Relaxed structures: B2NP

A uniaxial stress strained B2NP along [100]. Positive strain is tensile. Indices refer to the conventional cell of the ordered crystal (I-42d). The atoms and the rest of the lattice relaxed, so that the only stress is the imposed one.

B2NP (I-42d), relaxed in r2SCAN-L (VASP):
{"group": "I-42d", "cell": {"a": 4.119, "c": 8.129}, "sites": [["B", "8d", 0.1907, 0.25, 0.625], ["N", "4b", 0, 0, 0.5], ["P", "4a", 0, 0, 0]]}

B2NP (I-42d), relaxed in vdW-DF-cx (SIESTA):
{"group": "I-42d", "cell": {"a": 4.13, "c": 8.127}, "sites": [["B", "8d", 0.1866, 0.25, 0.625], ["N", "4b", 0, 0, 0.5], ["P", "4a", 0, 0, 0]]}

B2NP (I-42d), -2% uniaxial strain along [100], relaxed in r2SCAN (VASP):
{"group": "I2_12_12_1", "cell": {"a": 4.033, "b": 4.13, "c": 8.157}, "sites": [["B", "4a", 0.19, 0.5, 0.25], ["B", "4b", 0.25, 0.0602, 0], ["N", "4c", 0, 0.25, 0.1246], ["P", "4c", 0, 0.25, 0.6249]]}

B2NP (I-42d), -2% uniaxial strain along [100], relaxed in PBEsol (VASP):
{"group": "I2_12_12_1", "cell": {"a": 4.023, "b": 4.121, "c": 8.109}, "sites": [["B", "4a", 0.1863, 0.5, 0.25], ["B", "4b", 0.25, 0.0637, 0], ["N", "4c", 0, 0.25, 0.1247], ["P", "4c", 0, 0.25, 0.6248]]}

B2NP (I-42d), -2% uniaxial strain along [100], relaxed in r2SCAN-L (VASP):
{"group": "I2_12_12_1", "cell": {"a": 4.037, "b": 4.135, "c": 8.164}, "sites": [["B", "4a", 0.1905, 0.5, 0.25], ["B", "4b", 0.25, 0.0597, 0], ["N", "4c", 0, 0.25, 0.1246], ["P", "4c", 0, 0.25, 0.6249]]}

B2NP (I-42d), -2% uniaxial strain along [100], relaxed in vdW-DF-cx (SIESTA):
{"group": "I2_12_12_1", "cell": {"a": 4.048, "b": 4.146, "c": 8.165}, "sites": [["B", "4a", 0.1863, 0.5, 0.25], ["B", "4b", 0.25, 0.0636, 0], ["N", "4c", 0, 0.25, 0.1247], ["P", "4c", 0, 0.25, 0.6248]]}

B2NP (I-42d), -1% uniaxial strain along [100], relaxed in r2SCAN (VASP):
{"group": "I2_12_12_1", "cell": {"a": 4.074, "b": 4.123, "c": 8.139}, "sites": [["B", "4a", 0.1901, 0.5, 0.25], ["B", "4b", 0.25, 0.06, 0], ["N", "4c", 0, 0.25, 0.1248], ["P", "4c", 0, 0.25, 0.6249]]}

B2NP (I-42d), -1% uniaxial strain along [100], relaxed in PBEsol (VASP):
{"group": "I2_12_12_1", "cell": {"a": 4.064, "b": 4.113, "c": 8.09}, "sites": [["B", "4a", 0.1864, 0.5, 0.25], ["B", "4b", 0.25, 0.0636, 0], ["N", "4c", 0, 0.25, 0.1248], ["P", "4c", 0, 0.25, 0.6249]]}

B2NP (I-42d), -1% uniaxial strain along [100], relaxed in r2SCAN-L (VASP):
{"group": "I2_12_12_1", "cell": {"a": 4.078, "b": 4.127, "c": 8.146}, "sites": [["B", "4a", 0.1906, 0.5, 0.25], ["B", "4b", 0.25, 0.0595, 0], ["N", "4c", 0, 0.25, 0.1248], ["P", "4c", 0, 0.25, 0.625]]}

B2NP (I-42d), -1% uniaxial strain along [100], relaxed in vdW-DF-cx (SIESTA):
{"group": "I2_12_12_1", "cell": {"a": 4.089, "b": 4.138, "c": 8.145}, "sites": [["B", "4a", 0.1865, 0.5, 0.25], ["B", "4b", 0.25, 0.0635, 0], ["N", "4c", 0, 0.25, 0.1248], ["P", "4c", 0, 0.25, 0.6249]]}

B2NP (I-42d), +1% uniaxial strain along [100], relaxed in r2SCAN (VASP):
{"group": "I2_12_12_1", "cell": {"a": 4.108, "b": 4.156, "c": 8.107}, "sites": [["B", "4a", 0.1904, 0, 0.25], ["B", "4b", 0.25, 0.4403, 0], ["N", "4c", 0, 0.25, 0.1248], ["P", "4c", 0, 0.25, 0.6249]]}

B2NP (I-42d), +1% uniaxial strain along [100], relaxed in PBEsol (VASP):
{"group": "I2_12_12_1", "cell": {"a": 4.098, "b": 4.146, "c": 8.054}, "sites": [["B", "4a", 0.1867, 0, 0.25], ["B", "4b", 0.25, 0.4367, 0], ["N", "4c", 0, 0.25, 0.1248], ["P", "4c", 0, 0.25, 0.6249]]}

B2NP (I-42d), +1% uniaxial strain along [100], relaxed in r2SCAN-L (VASP):
{"group": "I2_12_12_1", "cell": {"a": 4.112, "b": 4.161, "c": 8.113}, "sites": [["B", "4a", 0.1909, 0, 0.25], ["B", "4b", 0.25, 0.4407, 0], ["N", "4c", 0, 0.25, 0.1248], ["P", "4c", 0, 0.25, 0.625]]}

B2NP (I-42d), +1% uniaxial strain along [100], relaxed in vdW-DF-cx (SIESTA):
{"group": "I2_12_12_1", "cell": {"a": 4.123, "b": 4.172, "c": 8.109}, "sites": [["B", "4a", 0.1868, 0, 0.25], ["B", "4b", 0.25, 0.4368, 0], ["N", "4c", 0, 0.25, 0.1249], ["P", "4c", 0, 0.25, 0.6249]]}

B2NP (I-42d), +2% uniaxial strain along [100], relaxed in r2SCAN (VASP):
{"group": "I2_12_12_1", "cell": {"a": 4.102, "b": 4.198, "c": 8.093}, "sites": [["B", "4a", 0.1907, 0, 0.25], ["B", "4b", 0.25, 0.4404, 0], ["N", "4c", 0, 0.25, 0.1246], ["P", "4c", 0, 0.25, 0.6249]]}

B2NP (I-42d), +2% uniaxial strain along [100], relaxed in PBEsol (VASP):
{"group": "I2_12_12_1", "cell": {"a": 4.091, "b": 4.187, "c": 8.037}, "sites": [["B", "4a", 0.1869, 0, 0.25], ["B", "4b", 0.25, 0.4368, 0], ["N", "4c", 0, 0.25, 0.1246], ["P", "4c", 0, 0.25, 0.6248]]}

B2NP (I-42d), +2% uniaxial strain along [100], relaxed in r2SCAN-L (VASP):
{"group": "I2_12_12_1", "cell": {"a": 4.106, "b": 4.202, "c": 8.099}, "sites": [["B", "4a", 0.1911, 0, 0.25], ["B", "4b", 0.25, 0.4408, 0], ["N", "4c", 0, 0.25, 0.1245], ["P", "4c", 0, 0.25, 0.6249]]}

B2NP (I-42d), +2% uniaxial strain along [100], relaxed in vdW-DF-cx (SIESTA):
{"group": "I2_12_12_1", "cell": {"a": 4.117, "b": 4.213, "c": 8.093}, "sites": [["B", "4a", 0.187, 0, 0.25], ["B", "4b", 0.25, 0.4369, 0], ["N", "4c", 0, 0.25, 0.1247], ["P", "4c", 0, 0.25, 0.6248]]}

B2NP (I-42d), +2% uniaxial strain along [100], other dimensions held, relaxed in r2SCAN (VASP):
{"group": "I2_12_12_1", "cell": {"a": 4.115, "b": 4.198, "c": 8.123}, "sites": [["B", "4a", 0.1909, 0, 0.25], ["B", "4b", 0.25, 0.4406, 0], ["N", "4c", 0, 0.25, 0.1246], ["P", "4c", 0, 0.25, 0.6249]]}

B2NP (I-42d), +2% uniaxial strain along [100], other dimensions held, relaxed in PBEsol (VASP):
{"group": "I2_12_12_1", "cell": {"a": 4.105, "b": 4.187, "c": 8.071}, "sites": [["B", "4a", 0.1872, 0, 0.25], ["B", "4b", 0.25, 0.437, 0], ["N", "4c", 0, 0.25, 0.1247], ["P", "4c", 0, 0.25, 0.6249]]}

B2NP (I-42d), +2% uniaxial strain along [100], other dimensions held, relaxed in r2SCAN-L (VASP):
{"group": "I2_12_12_1", "cell": {"a": 4.119, "b": 4.202, "c": 8.129}, "sites": [["B", "4a", 0.1913, 0, 0.25], ["B", "4b", 0.25, 0.441, 0], ["N", "4c", 0, 0.25, 0.1246], ["P", "4c", 0, 0.25, 0.6249]]}

B2NP (I-42d), +2% uniaxial strain along [100], other dimensions held, relaxed in vdW-DF-cx (SIESTA):
{"group": "I2_12_12_1", "cell": {"a": 4.13, "b": 4.213, "c": 8.127}, "sites": [["B", "4a", 0.1872, 0, 0.25], ["B", "4b", 0.25, 0.4371, 0], ["N", "4c", 0, 0.25, 0.1247], ["P", "4c", 0, 0.25, 0.6249]]}
